Computed properties of CsRb3Se6 (Cm)

CsRb3Se6 was derived from Rb2Se3 (Cmc21) by replacing 25% of the Rb by Cs in an ordered pattern.

Structure relaxed by PBEsol in the program VASP. Also run on that structure: the hybrid HSE06@PBE (GPAW) and rSCAN (GPAW). Relaxed separately: the machine-learned potential MACE-MPA-0.

Computing times, on virtual CPUs of a shared server
Method | k-points | One run
PBEsol (VASP) | 4×4×3 | not given
rSCAN (GPAW) | 4×4×3 | 7.2 min on 8 CPUs
HSE06@PBE (GPAW) | 2×2×2 | 88 s on 2 CPUs
MACE-MPA-0 | n/a | under 1 s on 1 CPU
One run is the wall time to compute the 10-atom cell from scratch, at fixed geometry with those k-points, plus any analysis of its bands, orbitals and charges, which differs between methods.

In PBEsol, the valence edge lies off the points of symmetry and was only roughly located, which at times puts the hole mass 10% or more off.

Property | Method and value
Band gap (eV) | PBEsol gives 0.68, HSE06@PBE gives 1.45, rSCAN gives 0.95
Formation energy (eV/atom) | PBEsol gives −0.808, MACE-MPA-0 gives −0.826
Volume per atom (Å³) | PBEsol gives 33.15, MACE-MPA-0 gives 37.44
Bulk modulus (GPa) | MACE-MPA-0 gives 13
Harmonic-mean electron mass (m_e) | PBEsol gives 0.503
Harmonic-mean hole mass (m_e) | PBEsol gives 1.49

In PBEsol the gap is indirect; the valence edge is mainly Se p; the conduction edge is mainly Se p. Local-orbital PBE in the program CP2K disagrees on the harmonic-mean hole mass, giving 2.18 m_e. PBE in the program GPAW disagrees on the harmonic-mean hole mass, giving 2.12 m_e.

At 0 K, MACE-MPA-0 finds no imaginary vibration in a supercell of 80 atoms.

Monoclinic, Cm (No. 8), with a = 11.030 Å, b = 7.697 Å, c = 7.809 Å, β = 90.7°
Se 4b (0.3328, 0.257, 0.829), 4b (0.1692, 0.245, 0.316), 2a (0.2130, 0, 0.498), 2a (0.7884, 0, 0.012)
Cs 2a (0.5760, 0, 0.673)
Rb 2a (0.4182, 0, 0.172), 2a (0.0942, 0, 0.952), 2a (0.9063, 0, 0.456)